Relaxed structures from a DFT study of Ni on Cu's site in Cu2O (Pn-3m)

They can include metastable forms and reference structures, such as a clean host or a free molecule. Learned potentials proposed many of the starting structures, and made any amorphous part.

A periodic cell (Cu35NiO18, charge -1), relaxed in DD-RSH-CAM:
54
Lattice="0 -4.2466 -8.4931 -8.4931 0 4.2466 -4.2466 8.4931 0" pbc="T T T"
O -3.174 1.03 -7.414
Cu -4.269 -2.126 -6.367
Cu -2.123 -0.032 -6.37
Cu -4.24 2.163 -6.395
Cu -6.315 4.241 -6.41
O -5.316 -1.056 -5.306
O -1.061 -1.087 -5.312
O -9.513 3.181 -5.322
O -5.302 3.178 -5.255
Cu -6.403 -2.156 -4.301
Cu -8.503 0.011 -4.256
Cu -8.47 4.242 -4.254
Ni -8.488 -4.244 -4.246
Cu -2.124 -2.128 -4.24
Cu -4.246 0.001 -4.246
Cu -6.369 2.118 -4.221
Cu -10.656 2.172 -4.245
Cu -4.238 4.254 -4.224
O -7.44 -3.204 -3.202
O -7.439 1.053 -3.177
O -3.179 1.06 -3.184
O -7.428 5.311 -3.175
Cu -8.537 -2.168 -2.156
Cu -10.642 4.196 -2.155
Cu -4.242 -2.122 -2.124
Cu -6.372 -0.009 -2.13
Cu -2.089 0.051 -2.092
Cu -8.5 2.119 -2.124
Cu -4.233 2.127 -2.126
Cu -6.361 4.256 -2.12
Cu -4.195 6.418 -2.091
O -5.304 -1.062 -1.074
O -9.556 3.183 -1.064
O -5.294 3.194 -1.073
O -5.289 7.456 -1.043
Cu -8.495 -0.006 -0.023
Cu -4.262 0.006 0.006
Cu -10.614 2.121 -0.002
Cu -6.363 2.128 -0.028
Cu -2.074 2.076 -0.004
Cu -8.488 4.245 -0.006
Cu -4.231 4.237 0.005
Cu -10.609 6.377 -0.009
Cu -6.329 6.405 0.051
O -7.429 1.068 1.008
O -3.217 1.066 1.074
O -11.672 5.337 1.063
O -7.419 5.305 1.051
Cu -8.492 2.085 2.147
Cu -6.367 4.247 2.119
Cu -10.611 4.281 2.12
Cu -8.463 6.374 2.116
Cu -6.411 0.007 2.159
O -9.56 3.218 3.163
